Trigonal SnNbH4 from first principles

This crystal was built from TiNbH4 (R-3m; itself made from TiH2 by substitution) by replacing Ti by Sn.

PBEsol: plane-wave DFT (VASP), gave the structure
PET-OMat-S: machine-learned potential, relaxed for itself

Computing times, on virtual CPUs of a shared server
Method | k-points | One run
PBEsol (VASP) | 14×14×14 | 3.9 min on 2 CPUs
r2SCAN (VASP) | 14×14×14 | 13 min on 2 CPUs
PET-OMat-S | n/a | under 1 s on 1 CPU
One run is the wall time to compute the 6-atom cell from scratch, at fixed geometry with those k-points, plus any analysis of its bands, orbitals and charges, which differs between methods.

An atom moved by 1.1 Å as the cell relaxed, so its bonds may not be those that it was built with. The density of states is a broadened average over interpolated bands, and can be 20% or more from the value at the Fermi level itself.

The crystal is trigonal (R-3m). Its primitive cell in POSCAR format:
SnNbH4
1.0
1.7703 3.0662 0
3.5406 0 0
-1.7703 -1.0221 -4.7522
H Sn Nb
4 1 1
Direct
0.6315 0.6315 0.8944
0.7982 0.7982 0.3945
0.2018 0.2018 0.6055
0.3685 0.3685 0.1056
0 0 0
0.5 0.5 0.5

At 0 K, PET-OMat-S finds it unstable, with imaginary vibration at the zone centre (down to 65i cm⁻¹). In PBEsol it is unstable against its elements.

Method | Formation energy (eV/atom) | Volume per atom (Å³) | Bulk modulus (GPa) | Density of states at E_F (states/eV per atom)
PBEsol | 0.094 | 8.60 | n/a | 0.41
PET-OMat-S | 0.154 | 9.13 | 90 | n/a

It has no band gap in PBEsol, and the states at the Fermi level are mainly Nb d.